Relaxed structures: GaSnBi

In GaSnBi, a fraction x of the Ga atoms was replaced by Si. Every composition used one cell of 12 atoms with 4 of these sites, and the atoms and the lattice relaxed.

GaSnBi (Cm), relaxed in PBEsol (our DFT code) (doubtful: the k-mesh, or the interpolation on it, may be too coarse):
{"group": "Cm", "cell": {"a": 4.859, "b": 4.872, "c": 6.783, "beta": 110.65}, "sites": [["Bi", "2a", 0.3397, 0, 0.6769], ["Ga", "2a", 0.0005, 0, 0.9996], ["Sn", "2a", 0.1408, 0.5, 0.2854]]}

GaSnBi (Cm), relaxed in HSE06 (our DFT code) (doubtful: the k-mesh, or the interpolation on it, may be too coarse):
{"group": "Cm", "cell": {"a": 4.896, "b": 4.911, "c": 6.848, "beta": 110.27}, "sites": [["Bi", "2a", 0.3461, 0, 0.6773], ["Ga", "2a", 0.4988, 0.5, 0.9982], ["Sn", "2a", 0.1361, 0.5, 0.2865]]}

GaSnBi (Cm), relaxed in HSE12s (our DFT code) (doubtful: the k-mesh, or the interpolation on it, may be too coarse):
{"group": "Cm", "cell": {"a": 4.895, "b": 4.909, "c": 6.848, "beta": 110.36}, "sites": [["Bi", "2a", 0.3453, 0, 0.6772], ["Ga", "2a", 0.4988, 0.5, 0.9985], ["Sn", "2a", 0.1369, 0.5, 0.2864]]}

GaSnBi (Cm), relaxed in LDA (CP2K) (doubtful: the k-mesh, or the interpolation on it, may be too coarse):
{"group": "Cm", "cell": {"a": 4.847, "b": 4.851, "c": 6.736, "beta": 110.71}, "sites": [["Bi", "2a", 0.3404, 0, 0.6775], ["Ga", "2a", 0.0015, 0, 0.0013], ["Sn", "2a", 0.1391, 0.5, 0.2832]]}

Ga3SiSn4Bi4 (Cm), relaxed in r2SCAN (our DFT code):
{"group": "Cm", "cell": {"a": 10.349, "b": 10.332, "c": 6.554, "beta": 113.0}, "sites": [["Bi", "2a", 0.1811, 0, 0.7188], ["Bi", "2a", 0.1819, 0.5, 0.7251], ["Bi", "4b", 0.4316, 0.2511, 0.7221], ["Ga", "2a", 0.0092, 0.5, 0.0388], ["Ga", "4b", 0.2493, 0.25, 0.9963], ["Si", "2a", 0.4902, 0.5, 0.9642], ["Sn", "2a", 0.2922, 0, 0.2403], ["Sn", "2a", 0.3262, 0.5, 0.2424], ["Sn", "4b", 0.0597, 0.2341, 0.2409]]}

Ga3SiSn4Bi4 (Cm), relaxed in HSE06 (our DFT code):
{"group": "Cm", "cell": {"a": 10.179, "b": 10.25, "c": 6.387, "beta": 112.6}, "sites": [["Bi", "2a", 0.1616, 0, 0.7014], ["Bi", "2a", 0.2006, 0.5, 0.693], ["Bi", "4b", 0.4272, 0.2375, 0.6929], ["Ga", "2a", 0.4992, 0, 0.021], ["Ga", "4b", 0.2469, 0.2553, 0.99], ["Si", "2a", 0.4991, 0.5, 0.9945], ["Sn", "2a", 0.3089, 0, 0.278], ["Sn", "2a", 0.32, 0.5, 0.2686], ["Sn", "4b", 0.0622, 0.2298, 0.263]]}

GaSiSn2Bi2 (Pm), relaxed in PBEsol (our DFT code):
{"group": "Pm", "cell": {"a": 5.004, "b": 5.027, "c": 6.35, "beta": 113.13}, "sites": [["Bi", "1a", 0.3493, 0, 0.6956], ["Bi", "1b", 0.8465, 0.5, 0.6912], ["Ga", "1b", 0.4984, 0.5, 0.9974], ["Si", "1a", 0.0005, 0, 0.0009], ["Sn", "1a", 0.634, 0, 0.2697], ["Sn", "1b", 0.1332, 0.5, 0.2691]]}

GaSiSn2Bi2 (Pm), relaxed in r2SCAN (our DFT code):
{"group": "Pm", "cell": {"a": 5.147, "b": 5.166, "c": 6.564, "beta": 113.08}, "sites": [["Bi", "1a", 0.3634, 0, 0.7273], ["Bi", "1b", 0.8636, 0.5, 0.7279], ["Ga", "1b", 0.4991, 0.5, 0.9983], ["Si", "1a", 0.996, 0, 0.9915], ["Sn", "1a", 0.6198, 0, 0.239], ["Sn", "1b", 0.1201, 0.5, 0.2399]]}

GaSi3Sn4Bi4 (Cm), relaxed in r2SCAN (our DFT code):
{"group": "Cm", "cell": {"a": 10.269, "b": 10.343, "c": 6.561, "beta": 113.03}, "sites": [["Bi", "2a", 0.1806, 0, 0.7306], ["Bi", "2a", 0.1851, 0.5, 0.7307], ["Bi", "4b", 0.4323, 0.2532, 0.7294], ["Ga", "2a", 0.0034, 0.5, 0.0138], ["Si", "2a", 0.4948, 0.5, 0.9805], ["Si", "4b", 0.2474, 0.2503, 0.9902], ["Sn", "2a", 0.2986, 0, 0.2395], ["Sn", "2a", 0.3203, 0.5, 0.2376], ["Sn", "4b", 0.0599, 0.2382, 0.238]]}

GaSi3Sn4Bi4 (Cm), relaxed in HSE06 (our DFT code):
{"group": "Cm", "cell": {"a": 10.222, "b": 10.256, "c": 6.432, "beta": 113.44}, "sites": [["Bi", "2a", 0.1773, 0, 0.7224], ["Bi", "2a", 0.1839, 0.5, 0.7214], ["Bi", "4b", 0.4301, 0.2542, 0.72], ["Ga", "2a", 0.003, 0.5, 0.0119], ["Si", "2a", 0.4944, 0.5, 0.9797], ["Si", "4b", 0.247, 0.2507, 0.9885], ["Sn", "2a", 0.3007, 0, 0.2512], ["Sn", "2a", 0.3235, 0.5, 0.2476], ["Sn", "4b", 0.0625, 0.238, 0.2484]]}

GaSi3Sn4Bi4 (Cm), relaxed in LDA (CP2K):
{"group": "Cm", "cell": {"a": 10.056, "b": 10.093, "c": 6.284, "beta": 113.56}, "sites": [["Bi", "2a", 0.1749, 0, 0.7056], ["Bi", "2a", 0.1805, 0.5, 0.7055], ["Bi", "4b", 0.4272, 0.2536, 0.7048], ["Ga", "2a", 0.0032, 0.5, 0.0129], ["Si", "2a", 0.4966, 0.5, 0.9903], ["Si", "4b", 0.2487, 0.2518, 0.9974], ["Sn", "2a", 0.3043, 0, 0.2591], ["Sn", "2a", 0.3234, 0.5, 0.2573], ["Sn", "4b", 0.0636, 0.2399, 0.2564]]}

SiSnBi (Cm), relaxed in PBEsol (our DFT code):
{"group": "Cm", "cell": {"a": 5.054, "b": 5.07, "c": 6.258, "beta": 113.69}, "sites": [["Bi", "2a", 0.3541, 0, 0.7094], ["Si", "2a", 0.4977, 0.5, 0.9943], ["Sn", "2a", 0.1292, 0.5, 0.2583]]}

SiSnBi (Cm), relaxed in r2SCAN (our DFT code):
{"group": "Cm", "cell": {"a": 5.158, "b": 5.146, "c": 6.529, "beta": 113.14}, "sites": [["Bi", "2a", 0.3667, 0, 0.7321], ["Si", "2a", 0.4955, 0.5, 0.9913], ["Sn", "2a", 0.1188, 0.5, 0.2386]]}

SiSnBi (Cm), relaxed in HSE06 (our DFT code):
{"group": "Cm", "cell": {"a": 5.106, "b": 5.108, "c": 6.391, "beta": 113.5}, "sites": [["Bi", "2a", 0.3608, 0, 0.7221], ["Si", "2a", 0.4953, 0.5, 0.9898], ["Sn", "2a", 0.1249, 0.5, 0.25]]}

SiSnBi (Cm), relaxed in LDA (CP2K):
{"group": "Cm", "cell": {"a": 5.039, "b": 5.062, "c": 6.243, "beta": 113.69}, "sites": [["Bi", "2a", 0.3544, 0, 0.7106], ["Si", "2a", 0.4989, 0.5, 0.9965], ["Sn", "2a", 0.1277, 0.5, 0.2549]]}
